Crystal record: Ga2Al3As3Sb2 (I-4m2)

The starting structure is that of AlAs (F-43m), with 2/5 of the As replaced by Sb and 2/5 of the Al replaced by Ga in one ordered arrangement.

How was it computed?
The geometry is from HSE06 (VASP, 450 eV cutoff) under symmetry constraints. Values from r2SCAN (VASP) and the machine-learned potential PET-MAD-S 1.6 follow a separate relaxation.

Computing times, on virtual CPUs of a shared Intel Xeon server
Method | k-points | One run
HSE06 (VASP) | 3×3×3 | 4.3 min on 6 CPUs
r2SCAN (VASP) | 6×6×6 | 4.1 min on 1 CPU
PET-MAD-S 1.6 | n/a | under 1 s on 1 CPU
One run is the wall time to compute the 10-atom cell from scratch, at fixed geometry with those k-points, plus any analysis of its bands, orbitals and charges, which differs between methods. Semilocal runs correct the energies, forces and stresses of HSE06 (VASP) for a coarse k-mesh, and a single run's time leaves them out.

Spin-orbit coupling is left out of the properties listed below, though the crystal holds Sb. The HSE06 k-mesh is coarse, which can put its gap about 0.1 eV off.

Where are the atoms?
The crystal is tetragonal (I-4m2). Its primitive cell in POSCAR format:
Ga2Al3As3Sb2
1.0
0 -4.1576 0
-4.1576 0 0
2.0788 -2.0788 -14.6919
Al Ga As Sb
3 2 3 2
Direct
0.1094 0.8906 0.7813
0.5 0.5 0
0.8906 0.1094 0.2187
0.7032 0.2968 0.5937
0.2968 0.7032 0.4063
0.156 0.344 0.688
0.344 0.156 0.312
0.75 0.75 0.5
0.5546 0.9454 0.8907
0.9454 0.5546 0.1093

What does the calculation predict?
Method | Band gap (eV) | Formation energy (eV/atom) | Volume per atom (Å³) | Bulk modulus (GPa)
HSE06 | 1.53 | −0.398 | 25.40 | n/a
r2SCAN | 1.15 | −0.376 | 25.40 | n/a
PET-MAD-S 1.6 | n/a | −0.377 | 25.43 | 59

In HSE06 the gap is direct; the valence edge is mainly Sb p and As p. PBEsol in the program VASP disagrees on the formation energy, giving −0.225 eV/atom. Local-orbital LDA in the program SIESTA disagrees on the band gap, giving 0.72 eV.

What is known of its stability?
At 0 K, PBEsol in the program VASP finds no imaginary vibration at the zone centre.